Relaxed structures: Cu2ZnSnSe2Te2

A uniaxial stress strained Cu2ZnSnSe2Te2 along [001]. Positive strain is tensile. Indices refer to the conventional cell of the ordered crystal (C2). The atoms and the rest of the lattice relaxed, so that the only stress is the imposed one.

Cu2ZnSnSe2Te2 (C2), relaxed in PBEsol (VASP):
{"group": "C2", "cell": {"a": 13.074, "b": 5.88, "c": 5.872, "beta": 116.46}, "sites": [["Cu", "4c", 0.2499, 0.5017, 0.7235], ["Se", "4c", 0.135, 0.7394, 0.3718], ["Sn", "2b", 0, 0.9788, 0.5], ["Te", "4c", 0.1395, 0.2616, 0.8989], ["Zn", "2a", 0, 0.5205, 0]]}

Cu2ZnSnSe2Te2 (C2), +0.75% uniaxial strain along [001], relaxed in r2SCAN (VASP):
{"group": "C2", "cell": {"a": 13.191, "b": 5.895, "c": 5.946, "beta": 116.59}, "sites": [["Cu", "4c", 0.2497, 0.0018, 0.2755], ["Se", "4c", 0.133, 0.7408, 0.372], ["Sn", "2b", 0, 0.9791, 0.5], ["Te", "4c", 0.1383, 0.2605, 0.8959], ["Zn", "2a", 0, 0.5194, 0]]}

Cu2ZnSnSe2Te2 (C2), +0.75% uniaxial strain along [001], relaxed in PBEsol (VASP):
{"group": "C2", "cell": {"a": 13.062, "b": 5.864, "c": 5.916, "beta": 116.7}, "sites": [["Cu", "4c", 0.25, 0.5018, 0.7239], ["Se", "4c", 0.1351, 0.7393, 0.3721], ["Sn", "2b", 0, 0.9785, 0.5], ["Te", "4c", 0.1396, 0.2617, 0.8987], ["Zn", "2a", 0, 0.5206, 0]]}

Cu2ZnSnSe2Te2 (C2), +1.5% uniaxial strain along [001], relaxed in r2SCAN (VASP):
{"group": "C2", "cell": {"a": 13.182, "b": 5.88, "c": 5.99, "beta": 116.83}, "sites": [["Cu", "4c", 0.2496, 0.002, 0.2753], ["Se", "4c", 0.1331, 0.7407, 0.3723], ["Sn", "2b", 0, 0.9789, 0.5], ["Te", "4c", 0.1383, 0.2606, 0.8956], ["Zn", "2a", 0, 0.5192, 0]]}

Cu2ZnSnSe2Te2 (C2), +1.5% uniaxial strain along [001], relaxed in PBEsol (VASP):
{"group": "C2", "cell": {"a": 13.052, "b": 5.849, "c": 5.96, "beta": 116.94}, "sites": [["Cu", "4c", 0.2497, 0.0018, 0.2755], ["Se", "4c", 0.1353, 0.7391, 0.3726], ["Sn", "2b", 0, 0.9783, 0.5], ["Te", "4c", 0.1397, 0.2619, 0.8984], ["Zn", "2a", 0, 0.5208, 0]]}

Cu2ZnSnSe2Te2 (C2), +2.25% uniaxial strain along [001], relaxed in r2SCAN (VASP):
{"group": "C2", "cell": {"a": 13.173, "b": 5.864, "c": 6.034, "beta": 117.07}, "sites": [["Cu", "4c", 0.2495, 0.0022, 0.275], ["Se", "4c", 0.1332, 0.7406, 0.3725], ["Sn", "2b", 0, 0.9785, 0.5], ["Te", "4c", 0.1384, 0.2607, 0.8953], ["Zn", "2a", 0, 0.5192, 0]]}

Cu2ZnSnSe2Te2 (C2), +2.25% uniaxial strain along [001], relaxed in PBEsol (VASP):
{"group": "C2", "cell": {"a": 13.041, "b": 5.833, "c": 6.004, "beta": 117.18}, "sites": [["Cu", "4c", 0.2496, 0.0019, 0.2751], ["Se", "4c", 0.1354, 0.7389, 0.3729], ["Sn", "2b", 0, 0.978, 0.5], ["Te", "4c", 0.1398, 0.262, 0.8981], ["Zn", "2a", 0, 0.5209, 0]]}

Cu2ZnSnSe2Te2 (C2), +2.25% uniaxial strain along [001], other dimensions held, relaxed in r2SCAN (VASP):
{"group": "C2", "cell": {"a": 13.26, "b": 5.912, "c": 6.034, "beta": 116.87}, "sites": [["Cu", "4c", 0.2496, 0.0017, 0.2749], ["Se", "4c", 0.133, 0.7411, 0.3727], ["Sn", "2b", 0, 0.979, 0.5], ["Te", "4c", 0.1382, 0.2602, 0.8953], ["Zn", "2a", 0, 0.5197, 0]]}

Cu2ZnSnSe2Te2 (C2), +2.25% uniaxial strain along [001], other dimensions held, relaxed in PBEsol (VASP):
{"group": "C2", "cell": {"a": 13.133, "b": 5.88, "c": 6.004, "beta": 116.98}, "sites": [["Cu", "4c", 0.2497, 0.0016, 0.2751], ["Se", "4c", 0.1352, 0.7394, 0.3732], ["Sn", "2b", 0, 0.9786, 0.5], ["Te", "4c", 0.1396, 0.2616, 0.8981], ["Zn", "2a", 0, 0.521, 0]]}
